Crystal record: MgSn4O5 (R3m)

MgSn4O5 was derived from MgZn4O5 (R3m; itself made from ZnO by substitution) by replacing Zn by Sn.

Structure relaxed by PBE in the program Quantum ESPRESSO. Also run on that structure: r2SCAN (VASP).

Computing times, on virtual CPUs of a shared server
Method | k-points | One run
PBE (Quantum ESPRESSO) | 8×8×8 | 4.6 min on 16 CPUs
r2SCAN (VASP) | 8×8×8 | not given
One run is the wall time to compute the 10-atom cell from scratch, at fixed geometry with those k-points, plus any analysis of its bands, orbitals and charges, which differs between methods.

An atom moved by 0.8 Å as the cell relaxed, so its bonds may not be those that it was built with. The cell's proportions changed by 46% as it relaxed. A machine-learned potential finds that this structure, once disturbed, distorts and gains at least 20 meV per atom. In PBE, the valence edge lies off the points of symmetry and was only roughly located, which at times puts the hole mass 10% or more off.

Property | Method and value
Band gap (eV) | PBE gives 0.32, r2SCAN gives 0.39
Formation energy (eV/atom) | PBE gives −1.230
Volume per atom (Å³) | PBE gives 19.49
Harmonic-mean electron mass (m_e) | PBE gives 0.544, r2SCAN gives 0.522
Harmonic-mean hole mass (m_e) | PBE gives 4.33, r2SCAN gives 3.54

In PBE the gap is indirect; the valence edge is mainly O p and Sn s; the conduction edge is mainly Sn p and O p. Local-orbital PBE+D3(BJ) in the program CP2K has no result, as its relaxation didn't settle in 14 steps. The machine-learned potential MACE-MPA-0 has no result, as it relaxes the crystal to another structure.

The crystal is trigonal (R3m). Its primitive cell in POSCAR format:
MgSn4O5
1.0
1.678 -2.9064 0
3.3561 0 0
-1.678 0.9688 19.9845
O Mg Sn
5 1 4
Direct
0.6562 0.6562 0.9685
0.2504 0.2504 0.7512
0.8446 0.8446 0.5337
0.4388 0.4388 0.3163
0.0645 0.0645 0.1935
0.4012 0.4012 0.2037
0.0073 0.0073 0.0219
0.6015 0.6015 0.8045
0.1957 0.1957 0.5871
0.7899 0.7899 0.3696

Mg has 4 O at 1.95 to 2.25 Å; Sn has 3 O at 2.21 Å.